Relaxed structures: WN

Biaxial strain was applied to WN in the (001) plane. Positive strain is tensile. The atoms and the rest of the lattice relaxed, so that the only stress is the imposed one.

WN (Pm-3m), relaxed in LDA (VASP):
{"group": "Pm-3m", "cell": {"a": 4.075}, "sites": [["N", "3d", 0, 0, 0.5], ["W", "3c", 0, 0.5, 0.5]]}

WN (Pm-3m), relaxed in OFR2 (VASP):
{"group": "Pm-3m", "cell": {"a": 4.103}, "sites": [["N", "3d", 0, 0, 0.5], ["W", "3c", 0, 0.5, 0.5]]}

WN (Pm-3m), relaxed in LAK (VASP):
{"group": "Pm-3m", "cell": {"a": 4.135}, "sites": [["N", "3d", 0, 0, 0.5], ["W", "3c", 0, 0.5, 0.5]]}

WN (Pm-3m), relaxed in rev-vdW-DF2 (CP2K):
{"group": "Pm-3m", "cell": {"a": 4.1}, "sites": [["N", "3d", 0, 0, 0.5], ["W", "3c", 0, 0.5, 0.5]]}

WN (Pm-3m), -2% biaxial strain in the (001) plane, relaxed in r2SCAN (our DFT code):
{"group": "P4/mmm", "cell": {"a": 4.019, "c": 4.129}, "sites": [["N", "1b", 0, 0, 0.5], ["N", "2f", 0, 0.5, 0], ["W", "1c", 0.5, 0.5, 0], ["W", "2e", 0, 0.5, 0.5]]}

WN (Pm-3m), -2% biaxial strain in the (001) plane, relaxed in PBEsol (our DFT code):
{"group": "P4/mmm", "cell": {"a": 4.006, "c": 4.114}, "sites": [["N", "1b", 0, 0, 0.5], ["N", "2f", 0, 0.5, 0], ["W", "1c", 0.5, 0.5, 0], ["W", "2e", 0, 0.5, 0.5]]}

WN (Pm-3m), -2% biaxial strain in the (001) plane, relaxed in LDA (VASP):
{"group": "P4/mmm", "cell": {"a": 3.994, "c": 4.101}, "sites": [["N", "1b", 0, 0, 0.5], ["N", "2f", 0, 0.5, 0], ["W", "1c", 0.5, 0.5, 0], ["W", "2e", 0, 0.5, 0.5]]}

WN (Pm-3m), -2% biaxial strain in the (001) plane, relaxed in OFR2 (VASP):
{"group": "P4/mmm", "cell": {"a": 4.021, "c": 4.131}, "sites": [["N", "1b", 0, 0, 0.5], ["N", "2f", 0, 0.5, 0], ["W", "1c", 0.5, 0.5, 0], ["W", "2e", 0, 0.5, 0.5]]}

WN (Pm-3m), -2% biaxial strain in the (001) plane, relaxed in LAK (VASP):
{"group": "P4/mmm", "cell": {"a": 4.052, "c": 4.167}, "sites": [["N", "1b", 0, 0, 0.5], ["N", "2f", 0, 0.5, 0], ["W", "1c", 0.5, 0.5, 0], ["W", "2e", 0, 0.5, 0.5]]}

WN (Pm-3m), -2% biaxial strain in the (001) plane, relaxed in HSE06 (our DFT code):
{"group": "P4/mmm", "cell": {"a": 4.003, "c": 4.111}, "sites": [["N", "1b", 0, 0, 0.5], ["N", "2f", 0, 0.5, 0], ["W", "1c", 0.5, 0.5, 0], ["W", "2e", 0, 0.5, 0.5]]}

WN (Pm-3m), -1% biaxial strain in the (001) plane, relaxed in r2SCAN (our DFT code):
{"group": "P4/mmm", "cell": {"a": 4.06, "c": 4.115}, "sites": [["N", "1b", 0, 0, 0.5], ["N", "2f", 0, 0.5, 0], ["W", "1c", 0.5, 0.5, 0], ["W", "2e", 0, 0.5, 0.5]]}

WN (Pm-3m), -1% biaxial strain in the (001) plane, relaxed in PBEsol (our DFT code):
{"group": "P4/mmm", "cell": {"a": 4.047, "c": 4.1}, "sites": [["N", "1b", 0, 0, 0.5], ["N", "2f", 0, 0.5, 0], ["W", "1c", 0.5, 0.5, 0], ["W", "2e", 0, 0.5, 0.5]]}

WN (Pm-3m), -1% biaxial strain in the (001) plane, relaxed in LDA (VASP):
{"group": "P4/mmm", "cell": {"a": 4.035, "c": 4.088}, "sites": [["N", "1b", 0, 0, 0.5], ["N", "2f", 0, 0.5, 0], ["W", "1c", 0.5, 0.5, 0], ["W", "2e", 0, 0.5, 0.5]]}

WN (Pm-3m), -1% biaxial strain in the (001) plane, relaxed in OFR2 (VASP):
{"group": "P4/mmm", "cell": {"a": 4.062, "c": 4.117}, "sites": [["N", "1b", 0, 0, 0.5], ["N", "2f", 0, 0.5, 0], ["W", "1c", 0.5, 0.5, 0], ["W", "2e", 0, 0.5, 0.5]]}

WN (Pm-3m), -1% biaxial strain in the (001) plane, relaxed in LAK (VASP):
{"group": "P4/mmm", "cell": {"a": 4.093, "c": 4.151}, "sites": [["N", "1b", 0, 0, 0.5], ["N", "2f", 0, 0.5, 0], ["W", "1c", 0.5, 0.5, 0], ["W", "2e", 0, 0.5, 0.5]]}

WN (Pm-3m), -1% biaxial strain in the (001) plane, relaxed in HSE06 (our DFT code):
{"group": "P4/mmm", "cell": {"a": 4.043, "c": 4.097}, "sites": [["N", "1b", 0, 0, 0.5], ["N", "2f", 0, 0.5, 0], ["W", "1c", 0.5, 0.5, 0], ["W", "2e", 0, 0.5, 0.5]]}

WN (Pm-3m), -1% biaxial strain in the (001) plane, relaxed in rev-vdW-DF2 (CP2K):
{"group": "P4/mmm", "cell": {"a": 4.059, "c": 4.113}, "sites": [["N", "1b", 0, 0, 0.5], ["N", "2f", 0, 0.5, 0], ["W", "1c", 0.5, 0.5, 0], ["W", "2e", 0, 0.5, 0.5]]}

WN (Pm-3m), +1% biaxial strain in the (001) plane, relaxed in r2SCAN (our DFT code):
{"group": "P4/mmm", "cell": {"a": 4.142, "c": 4.087}, "sites": [["N", "1b", 0, 0, 0.5], ["N", "2f", 0, 0.5, 0], ["W", "1c", 0.5, 0.5, 0], ["W", "2e", 0, 0.5, 0.5]]}

WN (Pm-3m), +1% biaxial strain in the (001) plane, relaxed in PBEsol (our DFT code):
{"group": "P4/mmm", "cell": {"a": 4.129, "c": 4.075}, "sites": [["N", "1b", 0, 0, 0.5], ["N", "2f", 0, 0.5, 0], ["W", "1c", 0.5, 0.5, 0], ["W", "2e", 0, 0.5, 0.5]]}

WN (Pm-3m), +1% biaxial strain in the (001) plane, relaxed in LDA (VASP):
{"group": "P4/mmm", "cell": {"a": 4.116, "c": 4.063}, "sites": [["N", "1b", 0, 0, 0.5], ["N", "2f", 0, 0.5, 0], ["W", "1c", 0.5, 0.5, 0], ["W", "2e", 0, 0.5, 0.5]]}

WN (Pm-3m), +1% biaxial strain in the (001) plane, relaxed in OFR2 (VASP):
{"group": "P4/mmm", "cell": {"a": 4.144, "c": 4.089}, "sites": [["N", "1b", 0, 0, 0.5], ["N", "2f", 0, 0.5, 0], ["W", "1c", 0.5, 0.5, 0], ["W", "2e", 0, 0.5, 0.5]]}

WN (Pm-3m), +1% biaxial strain in the (001) plane, relaxed in LAK (VASP):
{"group": "P4/mmm", "cell": {"a": 4.176, "c": 4.119}, "sites": [["N", "1b", 0, 0, 0.5], ["N", "2f", 0, 0.5, 0], ["W", "1c", 0.5, 0.5, 0], ["W", "2e", 0, 0.5, 0.5]]}

WN (Pm-3m), +1% biaxial strain in the (001) plane, relaxed in HSE06 (our DFT code):
{"group": "P4/mmm", "cell": {"a": 4.125, "c": 4.072}, "sites": [["N", "1b", 0, 0, 0.5], ["N", "2f", 0, 0.5, 0], ["W", "1c", 0.5, 0.5, 0], ["W", "2e", 0, 0.5, 0.5]]}

WN (Pm-3m), +2% biaxial strain in the (001) plane, relaxed in r2SCAN (our DFT code):
{"group": "P4/mmm", "cell": {"a": 4.183, "c": 4.074}, "sites": [["N", "1b", 0, 0, 0.5], ["N", "2f", 0, 0.5, 0], ["W", "1c", 0.5, 0.5, 0], ["W", "2e", 0, 0.5, 0.5]]}

WN (Pm-3m), +2% biaxial strain in the (001) plane, relaxed in PBEsol (our DFT code):
{"group": "P4/mmm", "cell": {"a": 4.169, "c": 4.064}, "sites": [["N", "1b", 0, 0, 0.5], ["N", "2f", 0, 0.5, 0], ["W", "1c", 0.5, 0.5, 0], ["W", "2e", 0, 0.5, 0.5]]}

WN (Pm-3m), +2% biaxial strain in the (001) plane, relaxed in LDA (VASP):
{"group": "P4/mmm", "cell": {"a": 4.157, "c": 4.051}, "sites": [["N", "1b", 0, 0, 0.5], ["N", "2f", 0, 0.5, 0], ["W", "1c", 0.5, 0.5, 0], ["W", "2e", 0, 0.5, 0.5]]}

WN (Pm-3m), +2% biaxial strain in the (001) plane, relaxed in OFR2 (VASP):
{"group": "P4/mmm", "cell": {"a": 4.185, "c": 4.077}, "sites": [["N", "1b", 0, 0, 0.5], ["N", "2f", 0, 0.5, 0], ["W", "1c", 0.5, 0.5, 0], ["W", "2e", 0, 0.5, 0.5]]}

WN (Pm-3m), +2% biaxial strain in the (001) plane, relaxed in LAK (VASP):
{"group": "P4/mmm", "cell": {"a": 4.217, "c": 4.105}, "sites": [["N", "1b", 0, 0, 0.5], ["N", "2f", 0, 0.5, 0], ["W", "1c", 0.5, 0.5, 0], ["W", "2e", 0, 0.5, 0.5]]}

WN (Pm-3m), +2% biaxial strain in the (001) plane, relaxed in HSE06 (our DFT code):
{"group": "P4/mmm", "cell": {"a": 4.166, "c": 4.06}, "sites": [["N", "1b", 0, 0, 0.5], ["N", "2f", 0, 0.5, 0], ["W", "1c", 0.5, 0.5, 0], ["W", "2e", 0, 0.5, 0.5]]}

WN (Pm-3m), +2% biaxial strain in the (001) plane, other dimensions held, relaxed in r2SCAN (our DFT code):
{"group": "P4/mmm", "cell": {"a": 4.183, "c": 4.101}, "sites": [["N", "1b", 0, 0, 0.5], ["N", "2f", 0, 0.5, 0], ["W", "1c", 0.5, 0.5, 0], ["W", "2e", 0, 0.5, 0.5]]}

WN (Pm-3m), +2% biaxial strain in the (001) plane, other dimensions held, relaxed in PBEsol (our DFT code):
{"group": "P4/mmm", "cell": {"a": 4.169, "c": 4.088}, "sites": [["N", "1b", 0, 0, 0.5], ["N", "2f", 0, 0.5, 0], ["W", "1c", 0.5, 0.5, 0], ["W", "2e", 0, 0.5, 0.5]]}

WN (Pm-3m), +2% biaxial strain in the (001) plane, other dimensions held, relaxed in LDA (VASP):
{"group": "P4/mmm", "cell": {"a": 4.157, "c": 4.075}, "sites": [["N", "1b", 0, 0, 0.5], ["N", "2f", 0, 0.5, 0], ["W", "1c", 0.5, 0.5, 0], ["W", "2e", 0, 0.5, 0.5]]}

WN (Pm-3m), +2% biaxial strain in the (001) plane, other dimensions held, relaxed in OFR2 (VASP):
{"group": "P4/mmm", "cell": {"a": 4.185, "c": 4.103}, "sites": [["N", "1b", 0, 0, 0.5], ["N", "2f", 0, 0.5, 0], ["W", "1c", 0.5, 0.5, 0], ["W", "2e", 0, 0.5, 0.5]]}

WN (Pm-3m), +2% biaxial strain in the (001) plane, other dimensions held, relaxed in LAK (VASP):
{"group": "P4/mmm", "cell": {"a": 4.217, "c": 4.135}, "sites": [["N", "1b", 0, 0, 0.5], ["N", "2f", 0, 0.5, 0], ["W", "1c", 0.5, 0.5, 0], ["W", "2e", 0, 0.5, 0.5]]}

WN (Pm-3m), +2% biaxial strain in the (001) plane, other dimensions held, relaxed in HSE06 (our DFT code):
{"group": "P4/mmm", "cell": {"a": 4.166, "c": 4.084}, "sites": [["N", "1b", 0, 0, 0.5], ["N", "2f", 0, 0.5, 0], ["W", "1c", 0.5, 0.5, 0], ["W", "2e", 0, 0.5, 0.5]]}
